Relaxed structures: GaAl3O6

One point defect at a time was put into GaAl3O6: Al vacancy (site 1 of 3); Al vacancy (site 2 of 3); Al vacancy (site 3 of 3). The perfect cell has 40 atoms. Its lattice was held, and the atoms relaxed.

A neutral Al vacancy (site 1 of 3) in GaAl3O6 (R3), 40-atom cell, spin-polarized, relaxed in PBEsol (VASP):
{"group": "R3", "cell": {"a": 9.665, "c": 13.121}, "sites": [["Al", "3a", 0, 0, 0.1482], ["Al", "3a", 0, 0, 0.3543], ["Al", "9b", 0.166, 0.831, 0.1822], ["Al", "9b", 0.1672, 0.3386, 0.481], ["Al", "9b", 0.1676, 0.8297, 0.6876], ["Ga", "3a", 0, 0, 0.6652], ["Ga", "9b", 0.1668, 0.3364, 0.9745], ["O", "9b", 0.0007, 0.1684, 0.7447], ["O", "9b", 0.0007, 0.6564, 0.7547], ["O", "9b", 0.0051, 0.3507, 0.2465], ["O", "9b", 0.0095, 0.856, 0.25], ["O", "9b", 0.0126, 0.1779, 0.0842], ["O", "9b", 0.0132, 0.8277, 0.5846], ["O", "9b", 0.1566, 0.6899, 0.5848], ["O", "9b", 0.1694, 0.4895, 0.0862]]}

A neutral Al vacancy (site 2 of 3) in GaAl3O6 (R3), 40-atom cell, spin-polarized, relaxed in PBEsol (VASP):
{"group": "R3", "cell": {"a": 9.665, "c": 13.121}, "sites": [["Al", "3a", 0, 0, 0.3388], ["Al", "3a", 0, 0, 0.8486], ["Al", "9b", 0.0011, 0.4992, 0.1482], ["Al", "9b", 0.0041, 0.5026, 0.3532], ["Al", "9b", 0.0073, 0.5074, 0.8491], ["Ga", "3a", 0, 0, 0.6397], ["Ga", "9b", 0.0052, 0.5008, 0.6388], ["O", "9b", 0.0002, 0.154, 0.7527], ["O", "9b", 0.0049, 0.6616, 0.7561], ["O", "9b", 0.0068, 0.8445, 0.2577], ["O", "9b", 0.0108, 0.3551, 0.2479], ["O", "9b", 0.0134, 0.8259, 0.5832], ["O", "9b", 0.0159, 0.2045, 0.0825], ["O", "9b", 0.1722, 0.4939, 0.087], ["O", "9b", 0.1782, 0.691, 0.5852]]}

A neutral Al vacancy (site 3 of 3) in GaAl3O6 (R3), 40-atom cell, spin-polarized, relaxed in PBEsol (VASP):
{"group": "R3", "cell": {"a": 9.665, "c": 13.121}, "sites": [["Al", "3a", 0, 0, 0.1598], ["Al", "3a", 0, 0, 0.8524], ["Al", "9b", 0.1664, 0.3374, 0.1828], ["Al", "9b", 0.1671, 0.3353, 0.6865], ["Al", "9b", 0.1675, 0.8301, 0.4818], ["Ga", "3a", 0, 0, 0.6432], ["Ga", "9b", 0.1717, 0.8254, 0.9758], ["O", "9b", 0.0042, 0.1559, 0.7535], ["O", "9b", 0.0055, 0.3533, 0.2526], ["O", "9b", 0.0073, 0.1769, 0.0879], ["O", "9b", 0.0084, 0.8454, 0.2406], ["O", "9b", 0.0104, 0.6761, 0.0833], ["O", "9b", 0.0148, 0.8291, 0.5812], ["O", "9b", 0.1504, 0.4713, 0.0868], ["O", "9b", 0.1714, 0.6847, 0.5843]]}
